Orthorhombic MnFe2PdNi8 from first principles

The starting structure is that of Ni3Fe (Pm-3m), with 1/3 of the Fe replaced by Mn and 1/9 of the Ni replaced by Pd in one ordered arrangement.

LDA: plane-wave DFT (VASP), gave the structure
MACE-MPA-0: machine-learned potential, relaxed for itself
r2SCAN: meta-GGA DFT (VASP), at the LDA geometry

Computing times, on virtual CPUs of a shared server
Method | k-points | One run
LDA (VASP) | 10×10×3 | 3.9 min on 12 CPUs
r2SCAN (VASP) | 10×10×3 | 10 min on 16 CPUs
MACE-MPA-0 | n/a | under 1 s on 1 CPU
One run is the wall time to compute the 12-atom cell from scratch, at fixed geometry with those k-points, plus any analysis of its bands, orbitals and charges, which differs between methods.

The formation energy's elemental references include antiferromagnetic fcc Mn. The spins were started parallel, and another order may lie lower.

data_MnFe2PdNi8
_symmetry_space_group_name_H-M 'Pmmm'
_symmetry_Int_Tables_number 47
_cell_length_a 3.499
_cell_length_b 3.503
_cell_length_c 10.491
_cell_angle_alpha 90
_cell_angle_beta 90
_cell_angle_gamma 90
loop_
_atom_site_label
_atom_site_fract_x
_atom_site_fract_y
_atom_site_fract_z
Mn1 0 0 0
Fe1 0 0 0.3238
Ni1 0.5 0 0.1651
Ni2 0.5 0.5 0
Ni3 0 0.5 0.165
Ni4 0.5 0 0.5
Ni5 0.5 0.5 0.3261
Pd1 0 0.5 0.5

At 0 K, MACE-MPA-0 finds no imaginary vibration in a supercell of 48 atoms.

Formation energy (eV/atom): LDA gives −0.028, MACE-MPA-0 gives −0.091
Spin moment per atom (μB): LDA gives 1.14, r2SCAN gives 1.30
Volume per atom (Å³): LDA gives 10.71, MACE-MPA-0 gives 11.68
Bulk modulus (GPa): MACE-MPA-0 gives 193

It has no band gap in LDA, and the states at the Fermi level are mainly Ni d.